Relaxed structures: La2BiTe

The Te and Bi atoms of La2BiTe were arranged in different patterns on the sites that they share. All patterns used one cell of 16 atoms with 8 of these sites, and the atoms and the lattice relaxed.

La2BiTe (Fddd), relaxed in r2SCAN:
{"group": "Fddd", "origin": 2, "cell": {"a": 9.296, "b": 9.305, "c": 13.171}, "sites": [["Bi", "8a", 0.125, 0.125, 0.125], ["La", "16g", 0.125, 0.125, 0.3739], ["Te", "8b", 0.125, 0.125, 0.625]]}

La2BiTe (Fddd), relaxed in PBEsol:
{"group": "Fddd", "origin": 2, "cell": {"a": 9.156, "b": 9.158, "c": 12.964}, "sites": [["Bi", "8a", 0.125, 0.125, 0.125], ["La", "16g", 0.125, 0.125, 0.3751], ["Te", "8b", 0.125, 0.125, 0.625]]}

La2BiTe (Fddd), relaxed in r2SCAN+SOC:
{"group": "Fddd", "origin": 2, "cell": {"a": 9.292, "b": 9.297, "c": 13.16}, "sites": [["Bi", "8a", 0.125, 0.125, 0.125], ["La", "16g", 0.125, 0.125, 0.374], ["Te", "8b", 0.125, 0.125, 0.625]]}

La2BiTe (Pmmm), relaxed in r2SCAN:
{"group": "Pmmm", "cell": {"a": 4.652, "b": 4.653, "c": 6.576}, "sites": [["Bi", "1h", 0.5, 0.5, 0.5], ["La", "1c", 0, 0, 0.5], ["La", "1f", 0.5, 0.5, 0], ["Te", "1a", 0, 0, 0]]}

La2BiTe (Pmmm), relaxed in PBEsol:
{"group": "Pmmm", "cell": {"a": 4.579, "b": 4.581, "c": 6.474}, "sites": [["Bi", "1h", 0.5, 0.5, 0.5], ["La", "1c", 0, 0, 0.5], ["La", "1f", 0.5, 0.5, 0], ["Te", "1a", 0, 0, 0]]}

La2BiTe (Pmmm), relaxed in r2SCAN+SOC:
{"group": "Pmmm", "cell": {"a": 4.648, "b": 4.65, "c": 6.572}, "sites": [["Bi", "1h", 0.5, 0.5, 0.5], ["La", "1c", 0, 0, 0.5], ["La", "1f", 0.5, 0.5, 0], ["Te", "1a", 0, 0, 0]]}

La2BiTe (Cmme), relaxed in PBEsol:
{"group": "Cmme", "cell": {"a": 9.166, "b": 12.958, "c": 9.152}, "sites": [["Bi", "4a", 0.25, 0, 0], ["Bi", "4g", 0, 0.25, 0.251], ["La", "4e", 0.25, 0.25, 0], ["La", "4f", 0.25, 0.25, 0.5], ["La", "8m", 0, 0.0002, 0.7496], ["Te", "4b", 0.25, 0, 0.5], ["Te", "4g", 0, 0.25, 0.7494]]}

La2BiTe (Cmme), relaxed in r2SCAN+SOC:
{"group": "Cmme", "cell": {"a": 9.302, "b": 13.154, "c": 9.292}, "sites": [["Bi", "4a", 0.25, 0, 0], ["Bi", "4g", 0, 0.25, 0.2513], ["La", "4e", 0.25, 0.25, 0], ["La", "4f", 0.25, 0.25, 0.5], ["La", "8m", 0, 0.0009, 0.2487], ["Te", "4b", 0.25, 0, 0.5], ["Te", "4g", 0, 0.25, 0.7491]]}

La2BiTe (Pmmn), relaxed in r2SCAN:
{"group": "Pmmn", "origin": 2, "cell": {"a": 4.658, "b": 6.58, "c": 9.297}, "sites": [["Bi", "2a", 0.25, 0.25, 0.8733], ["La", "2b", 0.25, 0.75, 0.3737], ["La", "2b", 0.25, 0.75, 0.8769], ["Te", "2a", 0.25, 0.25, 0.3759]]}

La2BiTe (Pmmn), relaxed in PBEsol:
{"group": "Pmmn", "origin": 2, "cell": {"a": 4.588, "b": 6.476, "c": 9.146}, "sites": [["Bi", "2a", 0.25, 0.25, 0.8736], ["La", "2b", 0.25, 0.75, 0.3757], ["La", "2b", 0.25, 0.75, 0.8752], ["Te", "2a", 0.25, 0.25, 0.3753]]}

La2BiTe (Pmmn), relaxed in r2SCAN+SOC:
{"group": "Pmmn", "origin": 2, "cell": {"a": 4.655, "b": 6.574, "c": 9.291}, "sites": [["Bi", "2a", 0.25, 0.25, 0.8735], ["La", "2b", 0.25, 0.75, 0.3738], ["La", "2b", 0.25, 0.75, 0.8768], ["Te", "2a", 0.25, 0.25, 0.3758]]}
